Relaxed structures from a DFT study of interstitial W in ZnInGaO4 (R3m)

They can include metastable forms and reference structures, such as a clean host or a free molecule. Learned potentials proposed many of the starting structures, and made any amorphous part.

A periodic cell (Ga9In9O36WZn9, charge +4, net moment 2 μB), relaxed in HSE06:
64
Lattice="-4.966 -8.6013 0 4.966 -8.6013 0 -1.6553 -4.7785 8.5883" pbc="T T T"
Zn 0.007 -17.144 0.042
Zn 1.62 -14.353 0.044
Zn -3.24 -11.193 0.108
Zn -0.187 -5.915 0.109
W -1.626 -2.872 0.062
Zn -1.524 -14.401 0.16
O -0.039 -3.784 0.235
O -1.75 -12.423 0.505
O 1.696 -12.288 0.469
O 3.226 -9.64 0.479
O 1.62 -6.596 0.51
O 0.04 -15.303 0.636
O -0.048 -9.52 0.565
O -3.315 -9.41 0.642
O -1.771 -6.74 0.64
O 3.337 -11.474 2.27
O -3.419 -11.454 2.404
O -0.055 -5.626 2.399
O -0.081 -17.191 2.493
O -1.672 -14.312 2.49
O 1.617 -14.248 2.486
Ga -1.715 -12.403 2.529
O -0.032 -11.478 2.451
Ga -0.024 -9.532 2.501
O 1.657 -8.55 2.453
Ga 1.619 -6.629 2.528
Ga -0.013 -15.269 2.606
Ga 1.609 -12.389 2.637
Ga -3.369 -9.51 2.589
Ga 3.269 -9.512 2.629
Ga -1.714 -6.643 2.588
O -1.689 -8.569 2.7
Ga -0.018 -3.799 2.787
O 0.037 -9.567 4.446
O -1.686 -18.226 4.51
O 0.023 -15.288 4.524
O -3.392 -15.217 4.456
O -1.747 -12.369 4.459
O 1.708 -12.344 4.515
O -3.399 -9.561 4.524
O -1.684 -6.589 4.522
O -5.036 -12.37 4.611
In -1.682 -8.571 5.283
In -0.038 -11.498 5.421
In 1.675 -8.534 5.414
In -1.693 -14.3 5.526
In -0.061 -17.192 5.577
In 1.628 -14.267 5.58
In -3.342 -11.434 5.639
In -0.033 -5.703 5.637
In 3.27 -11.43 5.731
O -1.702 -16.213 6.567
O -3.331 -13.354 6.619
O -0.041 -13.338 6.571
O -1.598 -10.43 6.641
O -0.03 -7.711 6.636
O -4.987 -10.451 6.687
O 1.532 -10.427 6.689
O -3.327 -7.621 6.726
O -1.706 -4.769 6.686
Zn -0.035 -9.517 7.516
Zn -1.782 -16.176 8.522
Zn -0.118 -13.29 8.526
Zn -3.325 -13.358 8.558

A periodic cell (Ga9In9O36WZn9, charge +3, net moment 3 μB), relaxed in HSE06:
64
Lattice="-4.966 -8.6013 0 4.966 -8.6013 0 -1.6553 -4.7785 8.5883" pbc="T T T"
Zn 1.667 -8.54 0.019
Zn 3.232 -5.623 0.008
Zn -1.577 -2.819 0.033
Zn -1.424 -8.65 0.193
Zn 4.785 -8.649 0.213
W 1.684 -14.294 0.262
O 1.665 -12.419 0.446
O -3.287 -9.427 0.512
O 0.04 -15.211 0.554
O -1.68 -12.336 0.578
O 0.127 -9.58 0.643
O 3.219 -9.577 0.644
O -1.613 -6.587 0.608
O 1.642 -6.648 0.592
O 0.056 -3.775 0.599
O -0.014 -17.141 2.437
O 1.661 -14.274 2.366
O -1.618 -14.293 2.451
Ga -1.637 -12.373 2.536
O 0.051 -11.461 2.504
O 3.295 -11.463 2.523
O -1.61 -8.557 2.451
Ga 1.7 -6.659 2.539
Ga 0.029 -3.766 2.547
O -3.293 -11.38 2.594
Ga -3.298 -9.481 2.56
Ga 0.062 -9.545 2.614
Ga 3.291 -9.534 2.61
O 1.678 -8.553 2.601
Ga -1.597 -6.671 2.644
Ga -0.039 -15.26 2.691
Ga 1.663 -12.354 2.709
O 0.026 -5.697 2.66
O -1.591 -18.125 4.531
O -3.198 -15.255 4.483
O 0.05 -15.251 4.546
O -4.973 -12.358 4.531
O -1.605 -12.421 4.481
O 0 -9.534 4.522
O -3.324 -9.448 4.5
O -1.746 -6.655 4.509
O 1.66 -12.449 4.573
In 0.031 -5.785 5.267
In -3.232 -11.396 5.387
In 3.26 -11.397 5.525
In 0.02 -17.156 5.642
In -1.619 -14.297 5.604
In 0 -11.431 5.612
In -1.644 -8.565 5.61
In 1.673 -8.559 5.572
In 1.648 -14.313 5.697
O -1.642 -16.21 6.629
O -1.678 -10.478 6.603
O 1.66 -10.46 6.636
O 0.012 -7.545 6.558
O -3.294 -13.299 6.658
O -0.001 -13.331 6.659
O -3.288 -7.621 6.672
O -1.627 -4.716 6.696
O -4.94 -10.555 6.759
Zn -4.933 -12.709 7.413
Zn -4.949 -16.149 8.527
Zn -1.549 -10.409 8.532
Zn -1.704 -16.19 8.578

A periodic cell (Ga9In9O36WZn9, charge +6), relaxed in DD-RSH-CAM:
64
Lattice="-4.966 -8.6013 0 4.966 -8.6013 0 -1.6553 -4.7785 8.5883" pbc="T T T"
Zn -4.903 -8.52 0.018
Zn -3.338 -5.811 0.02
Zn -3.24 -11.177 0.115
Zn -0.206 -5.92 0.117
Zn -1.509 -14.407 0.192
O 1.767 -12.305 0.333
O 3.277 -9.691 0.335
O -0.159 -3.718 0.315
O -1.797 -12.434 0.503
O 1.605 -6.542 0.503
O -0.057 -9.512 0.565
O 0.053 -15.31 0.667
O -3.308 -9.406 0.662
O -1.773 -6.75 0.662
O 3.282 -11.439 2.281
O -3.42 -11.453 2.417
O 0.003 -11.508 2.368
O 1.702 -8.563 2.366
O -0.056 -5.627 2.416
O -0.103 -17.219 2.502
O -1.668 -14.314 2.497
O 1.631 -14.217 2.498
Ga -1.714 -12.409 2.537
Ga 0 -9.544 2.484
Ga 1.625 -6.626 2.537
Ga -0.01 -15.272 2.615
Ga -3.366 -9.512 2.597
Ga -1.71 -6.645 2.597
Ga 1.61 -12.383 2.728
Ga 3.264 -9.517 2.727
O -1.67 -8.579 2.72
Ga -0.029 -3.793 2.783
O 0.094 -9.598 4.419
O -3.395 -15.251 4.46
O 0.04 -15.3 4.53
O -1.722 -12.351 4.461
O -3.388 -9.539 4.541
O -1.699 -6.611 4.54
O -1.709 -18.228 4.561
O -5.052 -12.362 4.6
O 1.699 -12.324 4.562
In -1.618 -8.609 5.196
In -0.085 -17.206 5.542
In -1.692 -14.3 5.522
In 1.628 -14.24 5.544
In -0.041 -11.493 5.471
In 1.668 -8.533 5.471
In -3.344 -11.435 5.609
In -0.034 -5.702 5.608
In 3.278 -11.436 5.758
O -1.689 -16.209 6.57
O -3.337 -13.351 6.59
O -0.038 -13.349 6.572
O -4.975 -10.451 6.666
O -1.584 -10.385 6.65
O 1.532 -10.427 6.708
O -0.061 -7.749 6.65
O -1.7 -4.781 6.665
O -3.344 -7.612 6.785
Zn -0.016 -9.534 7.557
Zn -1.841 -16.157 8.527
Zn -3.333 -13.354 8.543
Zn -0.161 -13.244 8.528
W 1.626 -16.214 8.567

A periodic cell (Ga9In9O36WZn9, charge +5, net moment 1 μB), relaxed in DD-RSH-CAM:
64
Lattice="-4.966 -8.6013 0 4.966 -8.6013 0 -1.6553 -4.7785 8.5883" pbc="T T T"
Zn 1.58 -3.002 0.025
Zn -1.585 -14.3 0.143
Zn 3.249 -11.491 0.056
W -1.8 -8.618 0.11
Zn 1.644 -8.803 0.205
Zn -0.142 -5.642 0.224
O -3.313 -9.565 0.321
O -1.732 -6.819 0.296
O -0.043 -15.344 0.629
O -1.692 -12.419 0.613
O 1.564 -12.421 0.608
O -0.208 -9.568 0.593
O 1.589 -6.714 0.586
O 3.294 -9.622 0.665
O -0.072 -3.802 0.667
O -1.81 -8.57 2.304
O 1.666 -14.41 2.423
O 1.575 -8.632 2.442
O -0.139 -5.813 2.448
O -0.004 -17.265 2.539
O -1.726 -14.372 2.52
Ga -1.781 -12.464 2.52
Ga 1.665 -12.496 2.503
O -3.373 -11.406 2.478
Ga -0.035 -15.337 2.587
O -0.07 -11.455 2.635
O 3.259 -11.503 2.602
Ga 3.276 -9.604 2.616
Ga -0.071 -9.516 2.583
Ga 1.586 -6.717 2.612
Ga -0.064 -3.821 2.622
Ga -3.405 -9.584 2.821
Ga -1.745 -6.695 2.83
O 1.632 -12.549 4.45
O -1.759 -18.172 4.533
O -3.407 -15.286 4.528
O -0.029 -15.301 4.51
O -4.963 -12.491 4.539
O -1.813 -12.479 4.493
O -0.143 -9.435 4.454
O -3.309 -9.57 4.644
O -1.744 -6.769 4.637
In -0.052 -11.458 4.812
In -1.694 -14.387 5.526
In -0.082 -17.215 5.62
In -3.386 -11.475 5.648
In 3.245 -11.506 5.554
In 1.58 -8.612 5.607
In -0.096 -5.778 5.607
In 1.563 -14.369 5.683
In -1.73 -8.623 5.782
O -1.74 -16.244 6.61
O 1.489 -10.591 6.612
O -5.063 -10.541 6.623
O -1.732 -4.783 6.622
O -0.112 -13.418 6.736
O -1.685 -10.579 6.715
O -3.417 -7.668 6.69
O -0.041 -7.679 6.663
O -3.358 -13.422 6.785
Zn -0.093 -11.552 7.27
Zn -1.714 -16.346 8.534
Zn -0.168 -19.076 8.584
Zn 3.133 -13.363 8.579

A periodic cell (Ga9In9O36WZn9, charge +4, net moment 2 μB), relaxed in DD-RSH-CAM:
64
Lattice="-4.966 -8.6013 0 4.966 -8.6013 0 -1.6553 -4.7785 8.5883" pbc="T T T"
Zn 0.008 -17.132 0.023
Zn 1.611 -14.357 0.025
W 3.318 -11.459 0.088
Zn -3.275 -11.213 0.143
Zn -0.188 -5.872 0.142
Zn -1.541 -14.391 0.173
O 0.015 -3.816 0.285
O -1.756 -12.419 0.52
O 1.67 -12.346 0.51
O 3.264 -9.589 0.516
O 1.613 -6.59 0.524
O 0.032 -15.297 0.645
O -0.039 -9.522 0.58
O -3.322 -9.414 0.643
O -1.772 -6.732 0.642
O 3.332 -11.471 2.282
O -3.397 -11.443 2.432
O -0.052 -5.65 2.429
O -0.065 -17.187 2.515
O -1.675 -14.31 2.482
O 1.623 -14.267 2.511
Ga -1.711 -12.404 2.537
O -0.033 -11.474 2.47
Ga -0.025 -9.53 2.514
O 1.655 -8.55 2.472
Ga 1.622 -6.632 2.536
Ga -0.014 -15.27 2.607
Ga 1.604 -12.405 2.615
Ga -3.36 -9.503 2.588
Ga 3.28 -9.503 2.612
Ga -1.713 -6.653 2.587
O -1.686 -8.569 2.671
Ga -0.005 -3.806 2.738
O -1.691 -18.214 4.5
O 0 -15.277 4.514
O -3.381 -15.219 4.463
O -1.741 -12.379 4.465
O 1.696 -12.347 4.502
O -3.388 -9.565 4.517
O 0.014 -9.553 4.456
O -1.676 -6.599 4.515
O -5.03 -12.374 4.572
In -1.705 -8.559 5.317
In -0.039 -11.492 5.417
In 1.668 -8.536 5.413
In -1.691 -14.301 5.538
In -0.048 -17.182 5.575
In 1.626 -14.285 5.577
In -3.347 -11.435 5.612
In -0.035 -5.699 5.611
In 3.269 -11.43 5.684
O -1.698 -16.219 6.562
O -3.342 -13.348 6.6
O -0.034 -13.337 6.564
O -1.593 -10.438 6.631
O -0.022 -7.712 6.629
O -4.998 -10.464 6.65
O 1.511 -10.416 6.684
O -3.315 -7.631 6.655
O -1.701 -4.755 6.65
Zn -0.063 -9.503 7.508
Zn -1.767 -16.191 8.532
Zn -0.094 -13.293 8.534
Zn -3.327 -13.357 8.56

A periodic cell (Ga9In9O36WZn9, charge +3, net moment 3 μB), relaxed in DD-RSH-CAM:
64
Lattice="-4.966 -8.6013 0 4.966 -8.6013 0 -1.6553 -4.7785 8.5883" pbc="T T T"
Zn 1.668 -8.55 0.021
Zn -1.576 -2.811 0.018
Zn -1.438 -8.655 0.22
Zn 4.785 -8.637 0.232
W 1.675 -14.252 0.277
O 0.056 -15.213 0.541
O 1.67 -12.381 0.521
O -3.294 -9.382 0.492
O -1.669 -12.343 0.581
O -1.657 -6.602 0.595
O 1.654 -6.647 0.599
O 0.043 -3.776 0.606
O 0.124 -9.577 0.662
O 3.225 -9.582 0.658
O -0.009 -17.136 2.443
O 1.657 -14.263 2.38
O -1.612 -14.296 2.463
Ga -1.634 -12.374 2.532
O 0.041 -11.452 2.533
O -3.293 -11.372 2.549
O -1.619 -8.557 2.452
Ga 1.707 -6.662 2.535
Ga 0.029 -3.766 2.545
O 3.305 -11.457 2.569
Ga -3.3 -9.479 2.571
Ga 0.064 -9.544 2.623
Ga 3.292 -9.536 2.615
O 1.684 -8.556 2.596
Ga -1.61 -6.672 2.642
O 0.018 -5.707 2.631
Ga -0.033 -15.253 2.696
Ga 1.66 -12.34 2.702
O -1.58 -18.122 4.539
O -3.196 -15.257 4.482
O 0.053 -15.248 4.547
O -4.951 -12.376 4.531
O -1.615 -12.421 4.479
O -3.328 -9.467 4.51
O -0.001 -9.521 4.523
O -1.744 -6.657 4.507
O 1.655 -12.453 4.567
In 0.034 -5.8 5.247
In -3.221 -11.406 5.403
In 3.257 -11.408 5.496
In 0.021 -17.154 5.615
In -1.618 -14.297 5.598
In 0 -11.434 5.6
In -1.641 -8.567 5.611
In 1.675 -8.559 5.575
In 1.651 -14.31 5.692
O -1.629 -16.217 6.621
O -0.002 -13.335 6.648
O -1.667 -10.477 6.597
O 1.661 -10.462 6.609
O 0.013 -7.542 6.555
O -3.283 -13.29 6.667
O -3.297 -7.632 6.656
O -1.641 -4.695 6.693
O -4.944 -10.657 6.778
Zn -4.938 -12.703 7.371
Zn -4.952 -16.145 8.54
Zn -1.555 -10.419 8.541
Zn -1.7 -16.177 8.574
Zn 1.581 -10.406 8.573

A periodic cell (Ga9In9O36WZn9, charge +6), relaxed in HSE06:
64
Lattice="-4.966 -8.6013 0 4.966 -8.6013 0 -1.6553 -4.7785 8.5883" pbc="T T T"
Zn 0.06 -5.656 0.022
Zn 1.629 -2.94 0.025
Zn -0.21 -11.67 0.107
Zn 1.738 -8.297 0.102
Zn -1.502 -2.942 0.179
O -0.149 -9.457 0.322
O -3.211 -9.439 0.324
O -1.693 -6.815 0.325
O 1.609 -12.28 0.497
O 3.175 -9.568 0.497
O -0.056 -15.247 0.557
O -1.776 -12.494 0.655
O 1.664 -6.531 0.655
O 0.054 -3.842 0.658
O -1.685 -8.57 2.272
O 0.002 -17.241 2.358
O 1.701 -14.297 2.356
O -0.057 -11.362 2.407
O 1.546 -8.585 2.408
Ga -0.001 -15.277 2.483
Ga 1.623 -12.361 2.534
O 3.297 -11.447 2.503
O -3.337 -11.348 2.488
Ga 3.251 -9.541 2.535
O -0.105 -5.75 2.493
Ga -1.71 -12.378 2.595
Ga 1.6 -6.646 2.595
Ga -0.01 -3.803 2.611
O -1.67 -14.314 2.728
Ga -3.356 -9.513 2.725
Ga -1.704 -6.651 2.723
Ga -0.031 -9.526 2.777
O 0.096 -15.333 4.42
O -1.72 -18.082 4.462
O -3.394 -15.275 4.539
O -4.924 -12.434 4.53
O 1.569 -12.386 4.46
O -1.7 -12.341 4.539
O -3.264 -9.452 4.563
O -0.087 -9.493 4.601
O -1.712 -6.764 4.561
In -1.621 -14.343 5.206
In -0.039 -17.223 5.481
In 1.666 -14.271 5.48
In -3.339 -11.367 5.546
In 3.274 -11.433 5.521
In -0.091 -5.741 5.546
In -0.034 -11.436 5.613
In 1.622 -8.566 5.616
In -1.686 -8.568 5.767
O -5.004 -10.482 6.585
O 1.632 -10.485 6.594
O -1.689 -4.74 6.583
O -1.595 -16.117 6.662
O -0.07 -13.475 6.661
O -1.702 -10.519 6.68
O -3.431 -7.562 6.718
O -0.005 -7.58 6.682
O -3.33 -13.355 6.771
Zn -0.021 -15.266 7.586
Zn -0.161 -18.977 8.531
Zn 3.124 -13.29 8.53
Zn 1.642 -10.492 8.532
W -3.337 -13.352 8.569

A periodic cell (Ga9In9O36WZn9, charge +6), relaxed in DD-RSH-CAM:
64
Lattice="-4.966 -8.6013 0 4.966 -8.6013 0 -1.6553 -4.7785 8.5883" pbc="T T T"
Zn 0.064 -5.652 0.018
Zn 1.628 -2.944 0.019
Zn -0.204 -11.649 0.122
Zn 1.723 -8.313 0.12
Zn -1.511 -2.937 0.199
O -0.159 -9.45 0.312
O -3.198 -9.435 0.331
O -1.69 -6.831 0.332
O 1.604 -12.279 0.505
O 3.171 -9.566 0.505
O -0.055 -15.247 0.564
O -1.772 -12.482 0.662
O 1.657 -6.54 0.662
O 0.054 -3.842 0.665
O -1.683 -8.571 2.281
O 0.003 -17.241 2.371
O 1.703 -14.298 2.369
O -0.056 -11.36 2.419
O 1.545 -8.587 2.42
Ga 0 -15.278 2.482
Ga 1.625 -12.362 2.537
O -3.336 -11.35 2.501
O 3.297 -11.447 2.497
Ga 3.253 -9.541 2.537
O -0.103 -5.75 2.504
Ga -1.711 -12.376 2.595
Ga 1.598 -6.646 2.596
Ga -0.01 -3.803 2.613
O -1.672 -14.312 2.72
Ga -3.354 -9.515 2.726
Ga -1.701 -6.652 2.726
Ga -0.031 -9.525 2.787
O 0.095 -15.332 4.415
O -1.719 -18.085 4.461
O -3.385 -15.269 4.542
O -4.926 -12.433 4.53
O -1.699 -12.351 4.542
O 1.572 -12.385 4.461
O -3.268 -9.451 4.558
O -0.083 -9.496 4.604
O -1.715 -6.76 4.559
In -1.609 -14.349 5.195
In -0.037 -17.225 5.468
In 1.668 -14.272 5.468
In -3.337 -11.36 5.533
In 3.271 -11.431 5.524
In -0.096 -5.745 5.533
In -0.032 -11.435 5.61
In 1.623 -8.569 5.61
In -1.69 -8.568 5.753
O -5.003 -10.481 6.571
O 1.63 -10.483 6.593
O -1.69 -4.74 6.57
O -1.584 -16.122 6.652
O -0.06 -13.483 6.652
O -1.701 -10.516 6.667
O -3.43 -7.563 6.712
O -0.008 -7.584 6.667
O -3.355 -13.341 6.786
Zn -0.012 -15.271 7.547
Zn -0.162 -18.976 8.526
Zn 3.123 -13.289 8.525
Zn 1.632 -10.486 8.547
W -3.338 -13.355 8.575
